Relaxed structures: Mn2AlB2

A uniaxial stress strained Mn2AlB2 along [100]. Positive strain is tensile. The atoms and the rest of the lattice relaxed, so that the only stress is the imposed one.

Mn2AlB2 (Cmmm), -0.5% uniaxial strain along [100], spin-polarized, relaxed in PBE (VASP):
{"group": "Cmmm", "cell": {"a": 2.879, "b": 11.1, "c": 2.832}, "sites": [["Al", "2a", 0, 0, 0], ["B", "4i", 0, 0.2058, 0], ["Mn", "4j", 0, 0.3546, 0.5]]}

Mn2AlB2 (Cmmm), +0.5% uniaxial strain along [100], spin-polarized, relaxed in PBE (VASP):
{"group": "Cmmm", "cell": {"a": 2.907, "b": 11.045, "c": 2.828}, "sites": [["Al", "2a", 0, 0, 0], ["B", "4i", 0, 0.2062, 0], ["Mn", "4j", 0, 0.355, 0.5]]}

Mn2AlB2 (Cmmm), +1% uniaxial strain along [100], spin-polarized, relaxed in PBE (VASP):
{"group": "Cmmm", "cell": {"a": 2.922, "b": 11.021, "c": 2.826}, "sites": [["Al", "2a", 0, 0, 0], ["B", "4i", 0, 0.2063, 0], ["Mn", "4j", 0, 0.355, 0.5]]}

Mn2AlB2 (Cmmm), +1% uniaxial strain along [100], other dimensions held, spin-polarized, relaxed in PBE (VASP):
{"group": "Cmmm", "cell": {"a": 2.922, "b": 11.071, "c": 2.83}, "sites": [["Al", "2a", 0, 0, 0], ["B", "4i", 0, 0.2064, 0], ["Mn", "4j", 0, 0.3547, 0.5]]}
